Relaxed structures: Sn2GeSiO8

In Sn2GeSiO8, a fraction x of the Sn atoms was replaced by Hf. Every composition used one cell of 24 atoms with 4 of these sites, and the atoms and the lattice relaxed.

HfSnGeSiO8 (C2), relaxed in PBEsol (VASP):
{"group": "C2", "cell": {"a": 6.731, "b": 10.614, "c": 4.759, "beta": 134.99}, "sites": [["Ge", "2b", 0, 0.25, 0.5], ["Hf", "2a", 0, 0.5, 0], ["O", "4c", 0.172, 0.3316, 0.9504], ["O", "4c", 0.1763, 0.9227, 0.4248], ["O", "4c", 0.2215, 0.6684, 0.3937], ["O", "4c", 0.2484, 0.0773, 0.0721], ["Si", "2a", 0, 0, 0], ["Sn", "2b", 0, 0.7501, 0.5]]}
